Relaxed structures from a DFT study of β-Ga2O3 (C2/m) with Al on 2.5% of the Ga sites (9.5×10²⁰ cm⁻³); periodic array of neutral dopants, site beside 6 O, at the undoped r2SCAN lattice

They can include metastable forms, forms that only their symmetry keeps from distorting, and reference structures, such as a clean host or a free molecule. Many lattices were held, and may come from another functional.

A doped cell (1 Al, 39 Ga and 60 O atoms), relaxed in r2SCAN on the undoped crystal's lattice:
100
Lattice="4.7396 7.5993 5.6432 -4.7396 7.5993 -5.6432 -2.7772 0 11.2817" pbc="T T T"
Ga -4.037 7.6 -3.98
O -3.557 7.601 -2.207
Ga -3.921 6.079 -1.049
Ga -3.926 9.116 -1.046
O -2.036 3.043 -0.353
O -2.035 6.079 -0.354
O -2.036 9.116 -0.353
O -2.033 12.158 -0.361
O -4.099 7.594 0.355
Ga -2.204 4.562 1.048
Ga -2.204 7.597 1.048
Ga -2.202 10.64 1.043
O -0.293 1.521 1.373
O -0.29 4.566 1.375
O -0.29 7.593 1.375
O -0.293 10.638 1.373
O -0.294 13.679 1.379
Ga 0.701 3.042 1.665
Ga 0.724 6.079 1.662
Ga -5.449 7.584 1.652
Ga 0.701 9.116 1.665
Ga 0.703 12.159 1.663
O -2.562 3.04 2.203
O -2.566 6.079 2.204
O -2.562 9.119 2.203
O -2.566 12.159 2.203
O 1.18 3.04 3.438
O 1.176 6.079 3.442
O -4.96 7.595 3.425
O 1.18 9.119 3.438
O 1.182 12.157 3.436
Ga -2.092 3.037 3.978
Ga -2.089 6.079 3.977
Ga -2.092 9.122 3.978
Ga -2.097 12.165 3.981
O -1.097 1.515 4.266
O -1.094 4.558 4.266
O -1.094 7.601 4.266
O -1.097 10.644 4.266
O -1.085 13.679 4.253
Ga 0.815 4.559 4.598
Ga -5.312 6.079 4.593
Ga 0.815 7.6 4.598
Ga -5.313 9.116 4.589
Ga 0.814 10.642 4.598
O -3.427 3.032 5.285
O -3.424 6.079 5.285
O 2.706 7.6 5.282
O -3.427 9.126 5.285
O -3.416 12.214 5.309
O 0.647 3.038 5.996
O 0.646 6.079 5.998
O -5.478 7.603 5.992
O 0.647 9.121 5.996
O 0.64 12.164 5.998
Ga -3.592 4.554 6.686
Ga 2.538 6.079 6.685
Ga -3.592 7.605 6.686
Ga 2.537 9.119 6.686
Ga -3.595 10.658 6.694
O -1.687 1.52 7.017
O -1.684 4.556 7.02
O -1.684 7.603 7.02
O -1.687 10.639 7.017
O -1.74 13.679 6.996
Ga -0.684 3.036 7.309
Ga -0.689 6.079 7.307
Ga -0.684 9.123 7.309
Ga -0.71 12.174 7.295
O -3.953 3.03 7.845
O -3.951 6.079 7.843
O 2.174 7.599 7.847
O -3.953 9.129 7.845
O -3.921 12.224 7.812
O -0.205 3.044 9.084
O -0.219 6.079 9.082
O -0.205 9.115 9.084
O -0.22 12.164 9.068
Ga -3.478 3.04 9.62
Ga -3.479 6.079 9.618
Ga 2.643 7.593 9.625
Ga -3.478 9.119 9.62
Ga -3.483 12.169 9.597
O -2.485 1.514 9.896
O -2.478 4.561 9.911
O -2.478 7.598 9.911
O -2.485 10.645 9.896
O -2.48 13.679 9.92
Ga -0.567 4.564 10.246
Ga -0.567 7.595 10.246
Ga -0.573 10.642 10.232
O 1.324 7.545 10.952
O -0.736 3.049 11.64
O -0.736 9.11 11.64
O -0.739 12.155 11.635
O -0.69 6.079 11.666
Al 1.151 6.079 12.304
Ga 1.145 9.1 12.337
O 0.819 7.535 13.455
Ga 1.257 7.59 15.24

A doped cell (1 Al, 39 Ga and 60 O atoms), relaxed in r2SCAN on the undoped crystal's lattice:
100
Lattice="4.7396 7.5993 5.6432 -4.7396 7.5993 -5.6432 -2.7772 0 11.2817" pbc="T T T"
Ga -4.038 7.605 -3.979
O -3.564 7.599 -2.205
Ga -3.927 6.079 -1.044
Ga -3.926 9.117 -1.044
O -2.029 3.046 -0.353
O -2.034 6.079 -0.356
O -2.029 9.113 -0.353
O -2.039 12.164 -0.365
O -4.089 7.598 0.354
Ga -2.185 4.566 1.045
Ga -2.185 7.593 1.045
Ga -2.206 10.638 1.042
O -0.296 1.529 1.373
O -0.259 4.622 1.388
O -0.259 7.537 1.388
O -0.296 10.63 1.373
O -0.294 13.679 1.375
Ga 0.691 3.061 1.661
Al 0.699 6.079 1.661
Ga -5.425 7.597 1.66
Ga 0.691 9.098 1.661
Ga 0.702 12.154 1.664
O -2.547 3.047 2.201
O -2.568 6.079 2.204
O -2.547 9.112 2.201
O -2.567 12.16 2.2
O 1.17 3.037 3.435
O 1.135 6.079 3.374
O -4.949 7.6 3.435
O 1.17 9.122 3.435
O 1.175 12.159 3.438
Ga -2.09 3.038 3.979
Ga -2.089 6.079 3.976
Ga -2.09 9.121 3.979
Ga -2.101 12.161 3.978
O -1.098 1.514 4.266
O -1.095 4.558 4.27
O -1.095 7.601 4.27
O -1.098 10.645 4.266
O -1.098 13.679 4.264
Ga 0.817 4.57 4.574
Ga -5.309 6.079 4.594
Ga 0.817 7.589 4.574
Ga -5.311 9.12 4.593
Ga 0.814 10.641 4.6
O -3.424 3.037 5.287
O -3.422 6.079 5.287
O 2.701 7.595 5.279
O -3.424 9.122 5.287
O -3.434 12.167 5.291
O 0.65 3.037 5.994
O 0.647 6.079 5.984
O -5.481 7.601 5.993
O 0.65 9.122 5.994
O 0.651 12.16 5.997
Ga -3.59 4.56 6.685
Ga 2.536 6.079 6.682
Ga -3.59 7.599 6.685
Ga 2.534 9.12 6.685
Ga -3.594 10.64 6.687
O -1.683 1.52 7.018
O -1.681 4.561 7.021
O -1.681 7.598 7.021
O -1.683 10.639 7.018
O -1.689 13.679 7.02
Ga -0.682 3.039 7.306
Ga -0.679 6.079 7.308
Ga -0.682 9.12 7.306
Ga -0.685 12.161 7.303
O -3.955 3.04 7.842
O -3.954 6.079 7.842
O 2.173 7.599 7.843
O -3.955 9.119 7.842
O -3.955 12.156 7.848
O -0.21 3.043 9.081
O -0.221 6.079 9.092
O -0.21 9.116 9.081
O -0.209 12.158 9.078
Ga -3.48 3.038 9.613
Ga -3.48 6.079 9.615
Ga 2.639 7.597 9.621
Ga -3.48 9.121 9.613
Ga -3.473 12.159 9.618
O -2.48 1.521 9.905
O -2.486 4.558 9.906
O -2.486 7.601 9.906
O -2.48 10.638 9.905
O -2.477 13.679 9.906
Ga -0.572 10.638 10.237
Ga -0.583 4.561 10.251
Ga -0.583 7.598 10.251
O 1.305 7.592 10.934
O -0.746 3.042 11.638
O -0.746 9.117 11.638
O -0.741 12.157 11.636
O -0.785 6.079 11.69
Ga 1.132 6.079 12.336
Ga 1.146 9.119 12.33
O 0.785 7.603 13.492
Ga 1.267 7.599 15.261
